Orthorhombic NiIr3Co4 from first principles

NiIr3Co4 was modelled from IrCo (I41/amd) by replacing 25% of the Ir by Ni in an ordered pattern.

Method
r2SCAN: meta-GGA DFT, gave the structure
HISS: hybrid DFT, relaxed for itself
PBEsol: plane-wave DFT, relaxed for itself
PET-OMat-S: machine-learned potential, relaxed for itself

Computing times, on virtual CPUs of a shared AMD EPYC server
Method | k-points | One run
r2SCAN | 9×9×7 | 2.9 min on 2 CPUs
PBEsol | 9×9×7 | 3.3 min on 1 CPU
r2SCAN+rVV10 | 9×9×7 | 3 min on 1 CPU
HISS | 7×7×6 | 2.1 min on 12 CPUs
PET-OMat-S | n/a | under 1 s on 1 CPU
PBEsol+DMFT (w2dynamics) | 8×8×6 | not given
One run is the wall time to compute the 8-atom cell from scratch, at fixed geometry with those k-points, plus any analysis of its bands, orbitals and charges, which differs between methods. DMFT's k-points and times are for primitive cells, which can have fewer atoms, and one run covers its bands and all the iterations of its loop.

r2SCAN tends to overstate a metal's moments. HISS tends to make a metal's bands too wide and its moments too large, so a GGA is often nearer to measurement. HISS is a doubly range-separated hybrid on PBE, with exact exchange only at middle range. The density of states is a broadened average over interpolated bands, and can be 20% or more from the value at the Fermi level itself. The spins were started parallel, and another order may lie lower.

Structure
The crystal is orthorhombic, C222 (No. 21), with a = 5.199 Å, b = 7.316 Å, c = 5.171 Å. Its sites are Co 4k (1/4, 3/4, 0.242), 2b (0, 1/2, 0), 2d (0, 0, 1/2); Ni 2a (0, 0, 0); Ir 2c (0, 1/2, 1/2), 4k (1/4, 1/4, 0.247).

Properties
Property | r2SCAN | HISS | PBEsol | PET-OMat-S
Formation energy (eV/atom) | 0.024 | n/a | 0.025 | 0.025
Spin moment per atom (μB) | 1.20 | 1.32 | 0.69 | n/a
Volume per atom (Å³) | 12.29 | 12.94 | 11.78 | 12.25
Bulk modulus (GPa) | n/a | n/a | 278 | 188
Density of states within 0.4 eV of E_F (states/eV per atom) | 0.97 | 0.38 | 1.39 | n/a
Shear modulus (GPa) | n/a | n/a | 158 | 122
Debye temperature from elasticity (K) | n/a | n/a | 466 | 412

It has no band gap in r2SCAN, and the states at the Fermi level are mainly Co d and Ir d. It has none in HISS either. Dynamical mean-field theory (PBEsol+DMFT in w2dynamics; U = 7.3 eV and J = 0.88 eV on Co d; U = 8.5 eV and J = 0.93 eV on Ni d) describes the paramagnet at 600 K. Such results depend on U and J. The paramagnet is a Fermi liquid. It has a mass enhancement of 1.8 and no large unscreened d moment.

Stability
At 0 K, r2SCAN finds no imaginary vibration at the zone centre. In r2SCAN it is unstable against its elements.